Relaxed structures: ZrZn3

In ZrZn3, one Zr atom in 6 was replaced by Sc, Nb or W. All runs used one cell of 24 atoms, in which the atoms and the lattice relaxed.

ZrZn3 (P63/mmc), relaxed in r2SCAN:
{"group": "P6_3/mmc", "cell": {"a": 5.84, "c": 4.336}, "sites": [["Zn", "6h", 0.1568, 0.3136, 0.25], ["Zr", "2d", "1/3", "2/3", 0.75]]}

ZrZn3 (P63/mmc), relaxed in r2SCAN+SOC:
{"group": "P6_3/mmc", "cell": {"a": 5.84, "c": 4.335}, "sites": [["Zn", "6h", 0.1568, 0.3136, 0.75], ["Zr", "2c", "1/3", "2/3", 0.25]]}

Sc substituting for Zr in ZrZn3 (P63/mmc), 1 in 6, relaxed in r2SCAN:
{"group": "R32", "cell": {"a": 10.122, "c": 12.991}, "sites": [["Sc", "3b", 0, 0, 0.5], ["Zn", "9d", 0, 0.819, 0], ["Zn", "9e", 0, 0.511, 0.5], ["Zn", "18f", 0.0014, 0.8268, 0.3328], ["Zn", "18f", 0.0019, 0.5105, 0.1664], ["Zr", "6c", 0, 0, 0.164], ["Zr", "9d", 0, 0.3315, 0]]}

Sc substituting for Zr in ZrZn3 (P63/mmc), 1 in 6, relaxed in PBEsol:
{"group": "R32", "cell": {"a": 10.045, "c": 12.913}, "sites": [["Sc", "3a", 0, 0, 0], ["Zn", "9d", 0, 0.5104, 0], ["Zn", "9e", 0, 0.8198, 0.5], ["Zn", "18f", 0.0013, 0.8271, 0.8328], ["Zn", "18f", 0.0018, 0.51, 0.6664], ["Zr", "6c", 0, 0, 0.3358], ["Zr", "9e", 0, 0.3317, 0.5]]}

Sc substituting for Zr in ZrZn3 (P63/mmc), 1 in 6, relaxed in r2SCAN+SOC:
{"group": "R32", "cell": {"a": 10.122, "c": 12.985}, "sites": [["Sc", "3b", 0, 0, 0.5], ["Zn", "9d", 0, 0.8188, 0], ["Zn", "9e", 0, 0.511, 0.5], ["Zn", "18f", 0.0014, 0.8268, 0.3328], ["Zn", "18f", 0.0019, 0.5106, 0.1664], ["Zr", "6c", 0, 0, 0.1639], ["Zr", "9d", 0, 0.3314, 0]]}

Nb substituting for Zr in ZrZn3 (P63/mmc), 1 in 6, relaxed in r2SCAN:
{"group": "R32", "cell": {"a": 10.052, "c": 12.989}, "sites": [["Nb", "3a", 0, 0, 0], ["Zn", "9d", 0, 0.5117, 0], ["Zn", "9e", 0, 0.8135, 0.5], ["Zn", "18f", 0.0022, 0.8319, 0.8338], ["Zn", "18f", 0.0049, 0.5112, 0.6652], ["Zr", "6c", 0, 0, 0.3397], ["Zr", "9e", 0, 0.3302, 0.5]]}

Nb substituting for Zr in ZrZn3 (P63/mmc), 1 in 6, relaxed in PBEsol:
{"group": "R32", "cell": {"a": 9.98, "c": 12.906}, "sites": [["Nb", "3b", 0, 0, 0.5], ["Zn", "9d", 0, 0.8144, 0], ["Zn", "9e", 0, 0.5112, 0.5], ["Zn", "18f", 0.0021, 0.8318, 0.3337], ["Zn", "18f", 0.0046, 0.5108, 0.1653], ["Zr", "6c", 0, 0, 0.1605], ["Zr", "9d", 0, 0.3303, 0]]}

Nb substituting for Zr in ZrZn3 (P63/mmc), 1 in 6, relaxed in r2SCAN+SOC:
{"group": "R32", "cell": {"a": 10.051, "c": 12.987}, "sites": [["Nb", "3b", 0, 0, 0.5], ["Zn", "9d", 0, 0.8138, 0], ["Zn", "9e", 0, 0.5117, 0.5], ["Zn", "18f", 0.0022, 0.8316, 0.3339], ["Zn", "18f", 0.0048, 0.5112, 0.1652], ["Zr", "6c", 0, 0, 0.1606], ["Zr", "9d", 0, 0.3303, 0]]}

W substituting for Zr in ZrZn3 (P63/mmc), 1 in 6, relaxed in r2SCAN:
{"group": "R32", "cell": {"a": 10.002, "c": 12.995}, "sites": [["W", "3b", 0, 0, 0.5], ["Zn", "9d", 0, 0.8027, 0], ["Zn", "9e", 0, 0.5132, 0.5], ["Zn", "18f", 0.0045, 0.8402, 0.3334], ["Zn", "18f", 0.0089, 0.5122, 0.1639], ["Zr", "6c", 0, 0, 0.1523], ["Zr", "9d", 0, 0.3265, 0]]}

W substituting for Zr in ZrZn3 (P63/mmc), 1 in 6, relaxed in PBEsol:
{"group": "R32", "cell": {"a": 9.934, "c": 12.918}, "sites": [["W", "3b", 0, 0, 0.5], ["Zn", "9d", 0, 0.8032, 0], ["Zn", "9e", 0, 0.5125, 0.5], ["Zn", "18f", 0.0044, 0.8402, 0.3331], ["Zn", "18f", 0.0085, 0.5116, 0.164], ["Zr", "6c", 0, 0, 0.1522], ["Zr", "9d", 0, 0.3266, 0]]}

W substituting for Zr in ZrZn3 (P63/mmc), 1 in 6, relaxed in r2SCAN+SOC:
{"group": "R32", "cell": {"a": 10.0, "c": 12.998}, "sites": [["W", "3b", 0, 0, 0.5], ["Zn", "9d", 0, 0.8025, 0], ["Zn", "9e", 0, 0.5132, 0.5], ["Zn", "18f", 0.0045, 0.8403, 0.3332], ["Zn", "18f", 0.009, 0.5122, 0.1639], ["Zr", "6c", 0, 0, 0.1521], ["Zr", "9d", 0, 0.3264, 0]]}
